Lu8Si5C (I-4)

Lu8Si5C was modelled from Sc4C3 (I-43d) by replacing 83.3% of the C by Si in an ordered pattern, then replacing Sc by Lu.

How was it computed?
We optimised the atoms and lattice with plane-wave r2SCAN in our DFT code, keeping the symmetry. For comparison we relaxed it with the hybrid HSE06 (our DFT code) and PBEsol (our DFT code).

Computing times, on virtual CPUs of a shared AMD EPYC server
Method | k-points | One run
r2SCAN (our DFT code) | 6×6×6 | 3.5 min on 1 CPU
PBEsol (our DFT code) | 6×6×6 | 2.6 min on 1 CPU
MS-PBEl (VASP) | 6×6×6 | not given
r2SCAN+D3(BJ) (our DFT code) | 6×6×6 | 1.9 min on 4 CPUs
HSE12 (our DFT code) | 6×6×6 | 1.8 min on 16 CPUs
HSE06 (our DFT code) | 6×6×6 | 98 s on 16 CPUs
One run is the wall time to compute the 14-atom cell from scratch, at fixed geometry with those k-points, plus any analysis of its bands, orbitals and charges, which differs between methods.

The formation energy's elemental references include diamond-cubic C. HSE06 tends to make a metal's bands too wide and its moments too large, so a GGA is often nearer to measurement. The density of states is a broadened average over interpolated bands, and can be 20% or more from the value at the Fermi level itself.

What does the calculation predict?
Property | r2SCAN | HSE06 | PBEsol
Formation energy (eV/atom) | −0.669 | −0.649 | −0.600
Volume per atom (Å³) | 21.12 | 21.55 | 20.41
Density of states within 0.4 eV of E_F (states/eV per atom) | 0.31 | 0.24 | 0.38
Highest phonon at Γ (cm⁻¹) | 400 | n/a | 394

It has no band gap in r2SCAN, and the states at the Fermi level are mainly Lu d. It has none in HSE12 or HSE06 either.

What is known of its stability?
At 0 K, r2SCAN finds no imaginary vibration at the zone centre, though PBEsol finds a vibration that is very soft or unstable.

Where are the atoms?
The crystal is tetragonal (I-4). Its primitive cell in extended XYZ format, in Å:
14
Lattice="-4.2973 4.1478 4.1478 4.2973 -4.1478 4.1478 4.2973 4.1478 -4.1478" pbc="T T T"
Si 4.265 2.071 1.063
Si 2.181 1.011 4.145
Si 4.265 -2.071 3.085
Si -2.116 3.136 4.151
Si 3.223 4.148 -2.074
C 1.074 4.148 2.074
Lu 5.807 2.379 -1.59
Lu 0.639 3.664 4.453
Lu 1.509 1.769 1.59
Lu 0.639 4.631 -0.305
Lu 2.672 1.518 -1.474
Lu -0.523 0.6 4.704
Lu 2.672 -1.518 5.622
Lu 3.774 3.548 3.591